Relaxed structures: AlB7P8

Hydrostatic pressure was applied to AlB7P8. The atoms and the lattice relaxed at each pressure.

AlB7P8 (Pmm2), at 1 GPa, relaxed in r2SCAN+D3(BJ) (VASP):
{"group": "Pmm2", "cell": {"a": 3.264, "b": 14.084, "c": 5.743}, "sites": [["Al", "1a", 0, 0, 0.1538], ["B", "1b", 0, 0.5, 0.1729], ["B", "1c", 0.5, 0, 0.6702], ["B", "1d", 0.5, 0.5, 0.673], ["B", "2g", 0, 0.2479, 0.4982], ["B", "2h", 0.5, 0.248, 0.9972], ["P", "1a", 0, 0, 0.7946], ["P", "1b", 0, 0.5, 0.8406], ["P", "1c", 0.5, 0, 0.3694], ["P", "1d", 0.5, 0.5, 0.3403], ["P", "2g", 0, 0.246, 0.1652], ["P", "2h", 0.5, 0.2491, 0.6654]]}

AlB7P8 (Pmm2), at 1 GPa, relaxed in rev-vdW-DF2 (Quantum ESPRESSO):
{"group": "Pmm2", "cell": {"a": 3.285, "b": 13.752, "c": 5.783}, "sites": [["Al", "1a", 0, 0, 0.1524], ["B", "1b", 0, 0.5, 0.174], ["B", "1c", 0.5, 0, 0.6687], ["B", "1d", 0.5, 0.5, 0.6742], ["B", "2g", 0, 0.2482, 0.4984], ["B", "2h", 0.5, 0.2483, 0.9973], ["P", "1a", 0, 0, 0.7927], ["P", "1b", 0, 0.5, 0.8418], ["P", "1c", 0.5, 0, 0.3684], ["P", "1d", 0.5, 0.5, 0.3414], ["P", "2g", 0, 0.2459, 0.1653], ["P", "2h", 0.5, 0.2497, 0.6656]]}

AlB7P8 (Pmm2), at 2 GPa, relaxed in r2SCAN+D3(BJ) (VASP):
{"group": "Pmm2", "cell": {"a": 3.257, "b": 13.723, "c": 5.733}, "sites": [["Al", "1a", 0, 0, 0.1528], ["B", "1b", 0, 0.5, 0.1717], ["B", "1c", 0.5, 0, 0.6694], ["B", "1d", 0.5, 0.5, 0.6718], ["B", "2g", 0, 0.2485, 0.4993], ["B", "2h", 0.5, 0.2485, 0.9982], ["P", "1a", 0, 0, 0.7935], ["P", "1b", 0, 0.5, 0.8395], ["P", "1c", 0.5, 0, 0.3687], ["P", "1d", 0.5, 0.5, 0.3391], ["P", "2g", 0, 0.2462, 0.1662], ["P", "2h", 0.5, 0.2499, 0.6664]]}

AlB7P8 (Pmm2), at 2 GPa, relaxed in rev-vdW-DF2 (Quantum ESPRESSO):
{"group": "Pmm2", "cell": {"a": 3.279, "b": 13.42, "c": 5.772}, "sites": [["Al", "1a", 0, 0, 0.1521], ["B", "1b", 0, 0.5, 0.1724], ["B", "1c", 0.5, 0, 0.6687], ["B", "1d", 0.5, 0.5, 0.6726], ["B", "2g", 0, 0.2484, 0.4993], ["B", "2h", 0.5, 0.2485, 0.9981], ["P", "1a", 0, 0, 0.7924], ["P", "1b", 0, 0.5, 0.8403], ["P", "1c", 0.5, 0, 0.3684], ["P", "1d", 0.5, 0.5, 0.3398], ["P", "2g", 0, 0.2456, 0.1662], ["P", "2h", 0.5, 0.2503, 0.6665]]}

AlB7P8 (Pmm2), at 4 GPa, relaxed in r2SCAN+D3(BJ) (VASP):
{"group": "Pmm2", "cell": {"a": 3.245, "b": 13.2, "c": 5.715}, "sites": [["Al", "1a", 0, 0, 0.1519], ["B", "1b", 0, 0.5, 0.1715], ["B", "1c", 0.5, 0, 0.669], ["B", "1d", 0.5, 0.5, 0.6717], ["B", "2g", 0, 0.2486, 0.4997], ["B", "2h", 0.5, 0.2486, 0.9985], ["P", "1a", 0, 0, 0.7926], ["P", "1b", 0, 0.5, 0.8395], ["P", "1c", 0.5, 0, 0.3684], ["P", "1d", 0.5, 0.5, 0.3389], ["P", "2g", 0, 0.2454, 0.1666], ["P", "2h", 0.5, 0.2506, 0.6669]]}

AlB7P8 (Pmm2), at 4 GPa, relaxed in rev-vdW-DF2 (Quantum ESPRESSO):
{"group": "Pmm2", "cell": {"a": 3.267, "b": 12.924, "c": 5.754}, "sites": [["Al", "1a", 0, 0, 0.1504], ["B", "1b", 0, 0.5, 0.1731], ["B", "1c", 0.5, 0, 0.6676], ["B", "1d", 0.5, 0.5, 0.6734], ["B", "2g", 0, 0.2487, 0.4996], ["B", "2h", 0.5, 0.2488, 0.9983], ["P", "1a", 0, 0, 0.7907], ["P", "1b", 0, 0.5, 0.8412], ["P", "1c", 0.5, 0, 0.3675], ["P", "1d", 0.5, 0.5, 0.3404], ["P", "2g", 0, 0.2451, 0.1665], ["P", "2h", 0.5, 0.2514, 0.6668]]}
